Relaxed structures: RuGe

A uniaxial stress strained RuGe along [110]. Positive strain is tensile. The atoms and the rest of the lattice relaxed, so that the only stress is the imposed one.

RuGe (P213), -1% uniaxial strain along [110], relaxed in r2SCAN:
{"group": "P2_1", "cell": {"a": 4.829, "b": 4.883, "c": 4.83, "beta": 90.57}, "sites": [["Ge", "2a", 0.0864, 0.1649, 0.1626], ["Ge", "2a", 0.4136, 0.3342, 0.6618], ["Ru", "2a", 0.121, 0.6277, 0.3728], ["Ru", "2a", 0.3787, 0.8733, 0.8733]]}

RuGe (P213), -0.5% uniaxial strain along [110], relaxed in r2SCAN:
{"group": "P2_1", "cell": {"a": 4.841, "b": 4.869, "c": 4.842, "beta": 90.28}, "sites": [["Ge", "2a", 0.0862, 0.1644, 0.1632], ["Ge", "2a", 0.4138, 0.3352, 0.6628], ["Ru", "2a", 0.1218, 0.6275, 0.3728], ["Ru", "2a", 0.378, 0.873, 0.873]]}

RuGe (P213), -0.5% uniaxial strain along [110], relaxed in PBEsol:
{"group": "P2_1", "cell": {"a": 4.817, "b": 4.843, "c": 4.818, "beta": 90.29}, "sites": [["Ge", "2a", 0.0873, 0.1632, 0.1623], ["Ge", "2a", 0.4127, 0.3363, 0.6619], ["Ru", "2a", 0.1194, 0.6299, 0.3703], ["Ru", "2a", 0.3804, 0.8705, 0.8705]]}

RuGe (P213), +0.5% uniaxial strain along [110], relaxed in r2SCAN:
{"group": "P2_1", "cell": {"a": 4.866, "b": 4.84, "c": 4.867, "beta": 90.28}, "sites": [["Ge", "2a", 0.086, 0.663, 0.6649], ["Ge", "2a", 0.414, 0.8366, 0.1646], ["Ru", "2a", 0.1234, 0.1275, 0.8725], ["Ru", "2a", 0.3764, 0.3729, 0.3727]]}

RuGe (P213), +0.5% uniaxial strain along [110], relaxed in PBEsol:
{"group": "P2_1", "cell": {"a": 4.841, "b": 4.816, "c": 4.842, "beta": 90.29}, "sites": [["Ge", "2a", 0.0871, 0.662, 0.6637], ["Ge", "2a", 0.4129, 0.8375, 0.1634], ["Ru", "2a", 0.1209, 0.13, 0.87], ["Ru", "2a", 0.3789, 0.3704, 0.3703]]}

RuGe (P213), +1% uniaxial strain along [110], relaxed in r2SCAN:
{"group": "P2_1", "cell": {"a": 4.878, "b": 4.826, "c": 4.88, "beta": 90.56}, "sites": [["Ge", "2a", 0.086, 0.6621, 0.6659], ["Ge", "2a", 0.4141, 0.837, 0.1653], ["Ru", "2a", 0.1241, 0.1278, 0.8722], ["Ru", "2a", 0.3755, 0.373, 0.3728]]}

RuGe (P213), +1% uniaxial strain along [110], relaxed in PBEsol:
{"group": "P2_1", "cell": {"a": 4.853, "b": 4.802, "c": 4.854, "beta": 90.57}, "sites": [["Ge", "2a", 0.087, 0.6612, 0.6645], ["Ge", "2a", 0.4131, 0.8379, 0.1639], ["Ru", "2a", 0.1215, 0.1303, 0.8698], ["Ru", "2a", 0.3781, 0.3706, 0.3703]]}

RuGe (P213), +1% uniaxial strain along [110], other dimensions held, relaxed in r2SCAN:
{"group": "P2_1", "cell": {"a": 4.878, "b": 4.854, "c": 4.878, "beta": 90.57}, "sites": [["Ge", "2a", 0.1647, 0.164, 0.4144], ["Ge", "2a", 0.3346, 0.8369, 0.9143], ["Ru", "2a", 0.1269, 0.373, 0.876], ["Ru", "2a", 0.3736, 0.6261, 0.3756]]}

RuGe (P213), +1% uniaxial strain along [110], other dimensions held, relaxed in PBEsol:
{"group": "P2_1", "cell": {"a": 4.854, "b": 4.829, "c": 4.854, "beta": 90.57}, "sites": [["Ge", "2a", 0.1635, 0.163, 0.4133], ["Ge", "2a", 0.3359, 0.8379, 0.9132], ["Ru", "2a", 0.1294, 0.3705, 0.8786], ["Ru", "2a", 0.3711, 0.6286, 0.3781]]}
